Trigonal Hf2ZrTaFe8 from first principles

The starting structure is a calculated one, made by putting other elements into a structure from the Materials Project or the Crystallography Open Database and relaxing it with the learned potential PET-OMat.

r2SCAN: meta-GGA DFT (our DFT code), gave the structure
PBEsol: plane-wave DFT (our DFT code), relaxed for itself
SevenNet-0: machine-learned potential, relaxed for itself
HSE06: hybrid DFT (our DFT code), relaxed for itself

Computing times, on virtual CPUs of a shared AMD EPYC server
Method | k-points | One run
r2SCAN (our DFT code) | 8×8×4 | 2 min on 2 CPUs
r2SCAN (VASP) | 8×8×4 | not given
PBEsol (our DFT code) | 8×8×4 | 2.4 min on 1 CPU
MVS (VASP) | 8×8×4 | not given
r2SCAN (our DFT code, second run) | 8×8×4 | 71 s on 2 CPUs
HSE06 (our DFT code) | 8×8×4 | 1.8 min on 16 CPUs
SevenNet-0 | n/a | under 1 s on 1 CPU
PBEsol+DMFT (w2dynamics) | 8×8×4 | not given
One run is the wall time to compute the 12-atom cell from scratch, at fixed geometry with those k-points, plus any analysis of its bands, orbitals and charges, which differs between methods. DMFT's k-points and times are for primitive cells, which can have fewer atoms, and one run covers its bands and all the iterations of its loop.

r2SCAN tends to overstate a metal's moments. HSE06 tends to make a metal's bands too wide and its moments too large, so a GGA is often nearer to measurement. The density of states is a broadened average over interpolated bands, and can be 20% or more from the value at the Fermi level itself. The spins were started parallel, and another order may lie lower. The k-mesh alone can make changes of about 3% in the density of states, so its trend here is hardly resolved.

data_Hf2ZrTaFe8
_symmetry_space_group_name_H-M 'P3m1'
_symmetry_Int_Tables_number 156
_cell_length_a 4.962
_cell_length_b 4.962
_cell_length_c 8.098
_cell_angle_alpha 90
_cell_angle_beta 90
_cell_angle_gamma 120
loop_
_atom_site_label
_atom_site_fract_x
_atom_site_fract_y
_atom_site_fract_z
Fe1 0.6667 0.3333 0.0609
Fe2 0.6667 0.3333 0.5605
Fe3 0.0026 0.5013 0.8098
Fe4 0.3314 0.1657 0.3125
Zr1 0 0 0.6204
Hf1 0 0 0.0009
Hf2 0.3333 0.6667 0.1258
Ta1 0.3333 0.6667 0.5003

At 0 K, PBEsol finds no imaginary vibration at the zone centre.

Property | Method and value
Formation energy (eV/atom) | r2SCAN gives −0.181, PBEsol gives −0.301, SevenNet-0 gives −0.337, HSE06 gives −0.125
Bulk modulus (GPa) | PBEsol gives 183, SevenNet-0 gives 147
Density of states within 0.4 eV of E_F (states/eV per atom) | r2SCAN gives 0.59, PBEsol gives 1.11, HSE06 gives 0.33
Shear modulus (GPa) | PBEsol gives 83, SevenNet-0 gives 51